Relaxed structures: CuCo2GaO4

Biaxial strain was applied to CuCo2GaO4 in the (100) plane. Positive strain is tensile. Indices refer to the conventional cell of the ordered crystal (C2/m). On the hexagonal axes of the simpler crystal in which Cu and Ga aren't told apart, (100) is of the type {0001}. The atoms and the rest of the lattice relaxed, so that the only stress is the imposed one.

CuCo2GaO4 (C2/m), +0.8% biaxial strain in the (100) plane, relaxed in LDA (VASP):
{"group": "C2/m", "cell": {"a": 11.662, "b": 2.795, "c": 4.859, "beta": 97.52}, "sites": [["Co", "4i", 0.2482, 0, 0.7479], ["Cu", "2d", 0, 0.5, 0.5], ["Ga", "2a", 0, 0, 0], ["O", "4i", 0.164, 0.5, 0.5518], ["O", "4i", 0.1707, 0, 0.0631]]}

CuCo2GaO4 (C2/m), +1.6% biaxial strain in the (100) plane, relaxed in LDA (VASP):
{"group": "C2/m", "cell": {"a": 11.603, "b": 2.817, "c": 4.897, "beta": 97.61}, "sites": [["Co", "4i", 0.248, 0, 0.7478], ["Cu", "2d", 0, 0.5, 0.5], ["Ga", "2a", 0, 0, 0], ["O", "4i", 0.1643, 0.5, 0.5517], ["O", "4i", 0.1712, 0, 0.0636]]}

CuCo2GaO4 (C2/m), +2.4% biaxial strain in the (100) plane, relaxed in LDA (VASP):
{"group": "C2/m", "cell": {"a": 11.544, "b": 2.839, "c": 4.936, "beta": 97.69}, "sites": [["Co", "4i", 0.2479, 0, 0.7476], ["Cu", "2d", 0, 0.5, 0.5], ["Ga", "2a", 0, 0, 0], ["O", "4i", 0.1647, 0.5, 0.5517], ["O", "4i", 0.1717, 0, 0.0642]]}

CuCo2GaO4 (C2/m), +2.4% biaxial strain in the (100) plane, other dimensions held, relaxed in LDA (VASP):
{"group": "C2/m", "cell": {"a": 11.726, "b": 2.839, "c": 4.936, "beta": 97.61}, "sites": [["Co", "4i", 0.2481, 0, 0.748], ["Cu", "2d", 0, 0.5, 0.5], ["Ga", "2a", 0, 0, 0], ["O", "4i", 0.1649, 0.5, 0.5521], ["O", "4i", 0.172, 0, 0.0636]]}
